Trigonal Mo2Al2CN3 from first principles

Mo2Al2CN3 was modelled from Mo2Ru2CN3 (P3m1; itself made from MoN by substitution) by replacing Ru by Ta, then replacing Ta by Al.

Method
PBE: plane-wave DFT (VASP), gave the structure
MACE-MPA-0: machine-learned potential, relaxed for itself

Computing times, on virtual CPUs of a shared server
Method | k-points | One run
PBE (VASP) | 14×14×3 | 80 s on 1 CPU
r2SCAN (VASP) | 14×14×3 | 7.3 min on 1 CPU
MACE-MPA-0 | n/a | under 1 s on 1 CPU
One run is the wall time to compute the 8-atom cell from scratch, at fixed geometry with those k-points, plus any analysis of its bands, orbitals and charges, which differs between methods.

A machine-learned potential finds that this structure, once disturbed, distorts and gains at least 239 meV per atom. The density of states is a broadened average over interpolated bands, and can be 20% or more from the value at the Fermi level itself. The formation energy's elemental references include diamond-cubic C.

Structure
data_Mo2Al2CN3
_symmetry_space_group_name_H-M 'P3m1'
_symmetry_Int_Tables_number 156
_cell_length_a 2.862
_cell_length_b 2.862
_cell_length_c 11.001
_cell_angle_alpha 90
_cell_angle_beta 90
_cell_angle_gamma 120
loop_
_atom_site_label
_atom_site_fract_x
_atom_site_fract_y
_atom_site_fract_z
C1 0.3333 0.6667 0.8736
N1 0.3333 0.6667 0.6282
N2 0.6667 0.3333 0.3666
N3 0.6667 0.3333 0.1354
Mo1 0 0 0.4987
Mo2 0 0 0.9988
Al1 0 0 0.7499
Al2 0 0 0.2489

Properties
Method | Formation energy (eV/atom) | Volume per atom (Å³) | Density of states at E_F (states/eV per atom)
PBE | −0.272 | 9.75 | 0.33
MACE-MPA-0 | −0.328 | 9.77 | n/a

It has no band gap in PBE, and the states at the Fermi level are mainly Mo d.

Stability
At 0 K, MACE-MPA-0 finds it unstable, with imaginary vibration at the zone centre (down to 34i cm⁻¹).